YFClI (R3m)

YFClI was derived from LaFClI (R3m) by replacing La by Y.

rVV10: plane-wave DFT (our DFT code), gave the structure
HSE06+D3(BJ): hybrid DFT (our DFT code), relaxed for itself
rVV10+SOC: plane-wave DFT (VASP), at the rVV10 geometry
SevenNet-l3i5+D3(BJ): machine-learned potential, relaxed for itself

Computing times, on virtual CPUs of a shared Intel Xeon server
Method | k-points | One run
rVV10 (our DFT code) | 8×8×8 | 60 s on 1 CPU
rVV10+SOC (VASP) | 8×8×8 | not given
r2SCAN+D3(BJ) (our DFT code) | 8×8×8 | 1.9 min on 1 CPU
HISS (our DFT code) | 5×5×5 | 93 s on 1 CPU
HSE06+D3(BJ) (our DFT code) | 4×4×4 | 91 s on 1 CPU
SevenNet-l3i5+D3(BJ) | n/a | 3.9 s on 1 CPU
One run is the wall time to compute the 4-atom cell from scratch, at fixed geometry with those k-points, plus any analysis of its bands, orbitals and charges, which differs between methods. Semilocal runs correct the energies, forces and stresses of HSE06+D3(BJ) (our DFT code) for a coarse k-mesh, and a single run's time leaves them out.

The formation energy's elemental references include the I2 molecule. HSE06+D3(BJ) (our DFT code): In tests on layered crystals, this functional made a layer's own lattice about 1% too small, and put the layers about 3% too close. The HSE06+D3(BJ) k-mesh is coarse, which can put its gap about 0.05 eV off. The geometry comes from the rVV10 functional, which tends to make lattice constants too large, by up to about 3%.

The crystal is trigonal (R3m). Its primitive cell in JSON:
{"lattice_angstrom": [[-2.0137, -3.4879, 0.0], [4.0275, 0.0, 0.0], [0.0, 2.3253, 7.0573]], "species": ["F", "Cl", "I", "Y"], "fractional": [[0.668, 0.334, 0.002], [0.4945, 0.7473, 0.2418], [0.1231, 0.5616, 0.6847], [0.0003, 0.0002, 0.0005]]}

Property | rVV10 | HSE06+D3(BJ) | rVV10+SOC | SevenNet-l3i5+D3(BJ)
Band gap (eV) | 2.61 | 3.76 | 2.27 | n/a
Formation energy (eV/atom) | −2.858 | −2.977 | n/a | −2.746
Volume per atom (Å³) | 24.78 | 23.61 | n/a | 24.49
Bulk modulus (GPa) | 34 | 36 | n/a | 24
Harmonic-mean electron mass (m_e) | 0.851 | 0.774 | n/a | n/a
Shear modulus (GPa) | 16 | 18 | n/a | 11

In rVV10 the gap is nearly direct; the valence edge is mainly I p; the conduction edge is mainly Y d. RPA@r2SCAN in the program VASP has no result, as it didn't converge within the allowed steps.

At 0 K, rVV10 finds no imaginary vibration at the zone centre.